Crystal record: CsCaSbBr6 (P312)

The starting structure is a calculated one from the Alexandria database (agm005070348).

Our DFT code relaxed the cell in HSE06, with our DFT code's soft PAW datasets, plane waves to 420 eV, Gaussian smearing of 0.02 eV. That geometry also served for r2SCAN+SOC (our DFT code). A copy was also relaxed with r2SCAN (our DFT code).

Computing times, on virtual CPUs of a shared AMD EPYC server
Method | k-points | One run
HSE06 (our DFT code) | 4×4×3 | 1.8 min on 2 CPUs
HSE06 (VASP) | 2×2×2 | not given
r2SCAN (our DFT code) | 4×4×3 | 55 s on 1 CPU
SCAN+rVV10 (VASP) | 4×4×3 | not given
r2SCAN+SOC (our DFT code) | 4×4×3 | 85 s on 2 CPUs
HISS (our DFT code) | 2×2×2 | 55 s on 1 CPU
One run is the wall time to compute the 9-atom cell from scratch, at fixed geometry with those k-points, plus any analysis of its bands, orbitals and charges, which differs between methods. Semilocal runs correct the energies, forces and stresses of HSE06 (VASP) and HISS (our DFT code) for a coarse k-mesh, and a single run's time leaves them out.

The formation energy's elemental references include the Br2 molecule.

The crystal is trigonal (P312). Its primitive cell in POSCAR format:
CsCaSbBr6
1.0
7.4531 0 0
-3.7266 6.4546 0
0 0 8.0948
Ca Br Sb Cs
1 6 1 1
Direct
0.3333 0.6667 0.5
0.3779 0.0094 0.7019
0.9906 0.3686 0.7019
0.6314 0.6221 0.7019
0.9906 0.6221 0.2981
0.6314 0.0094 0.2981
0.3779 0.3686 0.2981
0.6667 0.3333 0.5
0 0 0

Cs has 6 Br at 3.68 Å; Ca has 6 Br at 2.91 Å; Sb has 6 Br at 2.82 Å.

Band gap (eV): HSE06 gives 3.87, r2SCAN gives 3.42, r2SCAN+SOC gives 3.11
Formation energy (eV/atom): HSE06 gives −1.545, r2SCAN gives −1.666
Volume per atom (Å³): HSE06 gives 43.27, r2SCAN gives 42.64
Harmonic-mean electron mass (m_e): r2SCAN gives 1.260, r2SCAN+SOC gives 1.461

In HSE06 the gap is nearly direct.

At 0 K, PBEsol in our DFT code finds no imaginary vibration at the zone centre.